Relaxed structures: Pd3NiSe6

One point defect at a time was put into Pd3NiSe6: Se vacancy (site 1 of 2); Pd vacancy (site 1 of 3); Pd vacancy (site 3 of 3). The perfect cell has 30 atoms. Its lattice was held, and the atoms relaxed.

Pd3NiSe6 (R3), relaxed in r2SCAN:
{"group": "R3", "cell": {"a": 6.386, "c": 16.677}, "sites": [["Ni", "3a", 0, 0, 0.9986], ["Pd", "3a", 0, 0, 0.3061], ["Pd", "3a", 0, 0, 0.5003], ["Pd", "3a", 0, 0, 0.804], ["Se", "9b", 0.0277, 0.3465, 0.0679], ["Se", "9b", 0.0379, 0.6711, 0.5728]]}

Pd3NiSe6 (R3), relaxed in PBEsol:
{"group": "R3", "cell": {"a": 6.369, "c": 16.243}, "sites": [["Ni", "3a", 0, 0, 0.0005], ["Pd", "3a", 0, 0, 0.3046], ["Pd", "3a", 0, 0, 0.5016], ["Pd", "3a", 0, 0, 0.802], ["Se", "9b", 0.0288, 0.347, 0.068], ["Se", "9b", 0.0395, 0.6715, 0.5729]]}

A neutral Se vacancy (site 1 of 2) in Pd3NiSe6 (R3), 30-atom cell, relaxed in r2SCAN:
29
Lattice="-6.3863 0 0 -3.1931 -5.5307 0 0 0 16.6766" pbc="T T T"
Se -4.115 -3.602 1.13
Se -1.183 -1.762 1.131
Se -4.245 -0.162 1.13
Pd -6.373 -3.673 2.311
Pd -3.194 -1.829 2.804
Se -5.468 -5.32 4.049
Se -8.296 -3.645 4.018
Se -5.434 -2.003 4.03
Pd -3.208 -5.485 5.192
Ni -6.395 -3.606 5.563
Se -7.638 -5.452 6.823
Se -4.368 -3.748 6.765
Se -7.297 -1.737 6.765
Pd -3.255 -1.809 7.908
Pd -6.384 -0.04 8.39
Se -2.285 -3.511 9.524
Se -2.234 -0.232 9.57
Pd -6.378 -3.687 10.608
Ni -3.111 -1.89 11.11
Se -4.391 -3.598 12.113
Se -7.372 -2.028 12.174
Se -4.17 -0.039 12.157
Pd -6.368 -0.046 13.366
Pd -6.363 -3.723 13.819
Se -5.078 -5.516 15.085
Se -8.583 -3.916 15.065
Se -5.453 -1.689 15.067
Pd -3.181 -1.853 16.203
Ni -6.365 -0.012 16.629

A neutral Se vacancy (site 1 of 2) in Pd3NiSe6 (R3), 30-atom cell, relaxed in PBEsol:
29
Lattice="-6.3695 0 0 -3.1847 -5.5161 0 0 0 16.2426" pbc="T T T"
Se -4.107 -3.588 1.093
Se -1.194 -1.756 1.105
Se -4.242 -0.174 1.109
Pd -6.363 -3.671 2.222
Pd -3.195 -1.839 2.76
Se -5.464 -5.316 3.945
Se -8.274 -3.658 3.917
Se -5.425 -2.04 3.949
Pd -3.211 -5.498 5.042
Ni -6.401 -3.65 5.471
Se -7.606 -5.459 6.631
Se -4.343 -3.771 6.61
Se -7.278 -1.765 6.618
Pd -3.235 -1.817 7.702
Pd -6.347 -0.046 8.188
Se -2.259 -3.511 9.286
Se -2.205 -0.209 9.31
Pd -6.34 -3.653 10.3
Ni -3.105 -1.859 10.812
Se -4.375 -3.554 11.801
Se -7.352 -1.992 11.834
Se -4.147 -0.001 11.826
Pd -6.363 -0.001 12.976
Pd -6.355 -3.693 13.467
Se -5.062 -5.483 14.689
Se -8.561 -3.904 14.679
Se -5.449 -1.655 14.658
Pd -3.18 -1.841 15.75
Ni -6.354 -0.01 16.23

A neutral Pd vacancy (site 1 of 3) in Pd3NiSe6 (R3), 30-atom cell, relaxed in r2SCAN:
29
Lattice="-6.3863 0 0 -3.1931 -5.5307 0 0 0 16.6766" pbc="T T T"
Se -4.105 -3.673 1.072
Se -1.153 -1.718 1.072
Se -4.322 -0.14 1.072
Pd -6.386 -3.687 2.244
Pd -3.193 -1.844 2.719
Se -5.472 -5.339 3.982
Se -8.274 -3.653 3.982
Se -5.413 -2.07 3.982
Pd 0 0 5.115
Ni -6.386 -3.687 5.547
Se -7.588 -5.461 6.729
Se -4.249 -3.841 6.729
Se -7.322 -1.76 6.729
Pd -3.193 -1.844 7.935
Pd 0 0 8.401
Se -2.281 -3.515 9.658
Se -5.096 -1.798 9.658
Se -2.202 -0.218 9.658
Pd -6.386 -3.687 10.789
Ni -3.193 -1.844 11.223
Se -7.387 -5.46 12.31
Se -4.351 -3.667 12.31
Se -7.421 -1.935 12.31
Pd -6.386 -3.687 13.933
Se -2.342 -3.813 14.955
Se -5.324 -1.595 14.955
Se -1.913 -0.122 14.955
Pd -3.193 -1.844 16.237
Ni 0 0 16.413

A neutral Pd vacancy (site 1 of 3) in Pd3NiSe6 (R3), 30-atom cell, relaxed in PBEsol:
29
Lattice="-6.3695 0 0 -3.1847 -5.5161 0 0 0 16.2426" pbc="T T T"
Se -4.083 -3.671 1.017
Se -1.148 -1.701 1.017
Se -4.322 -0.144 1.017
Pd -6.369 -3.677 2.135
Pd -3.185 -1.839 2.65
Se -5.47 -5.314 3.873
Se -8.236 -3.638 3.873
Se -5.402 -2.08 3.873
Pd 0 0 4.954
Ni -6.369 -3.677 5.456
Se -7.579 -5.45 6.572
Se -4.23 -3.838 6.572
Se -7.3 -1.744 6.572
Pd -3.185 -1.839 7.744
Pd 0 0 8.237
Se -2.265 -3.506 9.459
Se -5.089 -1.801 9.459
Se -2.2 -0.208 9.459
Pd -6.369 -3.677 10.582
Ni -3.185 -1.839 10.982
Se -7.439 -5.506 12.033
Se -4.251 -3.69 12.033
Se -7.418 -1.837 12.033
Pd -6.369 -3.677 13.527
Se -2.351 -3.793 14.484
Se -5.294 -1.583 14.484
Se -1.909 -0.139 14.484
Pd -3.185 -1.839 15.764
Ni 0 0 15.909

A neutral Pd vacancy (site 3 of 3) in Pd3NiSe6 (R3), 30-atom cell, relaxed in r2SCAN:
29
Lattice="-6.3863 0 0 -3.1931 -5.5307 0 0 0 16.6766" pbc="T T T"
Ni 0 0 0.046
Se -4.11 -3.617 1.233
Se -1.199 -1.751 1.233
Se -4.271 -0.163 1.233
Pd -6.386 -3.687 2.44
Pd -3.193 -1.844 2.907
Se -5.385 -5.342 4.063
Se -8.321 -3.727 4.063
Se -5.454 -1.992 4.063
Ni -6.386 -3.687 5.579
Se -4.146 -3.757 6.525
Se -1.06 -1.712 6.525
Se -4.373 -0.062 6.525
Pd -3.193 -1.844 7.854
Pd 0 0 8.092
Se -2.284 -3.56 9.496
Se -5.134 -1.772 9.496
Se -2.161 -0.198 9.496
Pd -6.386 -3.687 10.62
Ni -3.193 -1.844 11.027
Se -7.304 -5.45 12.235
Se -4.401 -3.6 12.235
Se -7.454 -2.011 12.235
Pd 0 0 13.415
Pd -6.386 -3.687 13.913
Se -5.084 -5.514 15.148
Se -8.619 -3.901 15.148
Se -5.455 -1.646 15.148
Pd -3.193 -1.844 16.3

A neutral Pd vacancy (site 3 of 3) in Pd3NiSe6 (R3), 30-atom cell, relaxed in PBEsol:
29
Lattice="-6.3695 0 0 -3.1847 -5.5161 0 0 0 16.2426" pbc="T T T"
Ni 0 0 0.112
Se -4.116 -3.606 1.233
Se -1.189 -1.761 1.233
Se -4.25 -0.149 1.233
Pd -6.369 -3.677 2.43
Pd -3.185 -1.839 2.852
Se -5.312 -5.376 3.994
Se -8.369 -3.744 3.994
Se -5.427 -1.912 3.994
Ni -6.369 -3.677 5.401
Se -4.132 -3.742 6.29
Se -1.062 -1.707 6.29
Se -4.36 -0.066 6.29
Pd -3.185 -1.839 7.602
Pd 0 0 7.836
Se -2.289 -3.553 9.233
Se -5.117 -1.757 9.233
Se -2.148 -0.206 9.233
Pd -6.369 -3.677 10.305
Ni -3.185 -1.839 10.758
Se -7.276 -5.43 11.911
Se -4.399 -3.586 11.911
Se -7.434 -2.017 11.911
Pd 0 0 13.034
Pd -6.369 -3.677 13.588
Se -5.055 -5.499 14.772
Se -8.605 -3.905 14.772
Se -5.449 -1.628 14.772
Pd -3.185 -1.839 15.877
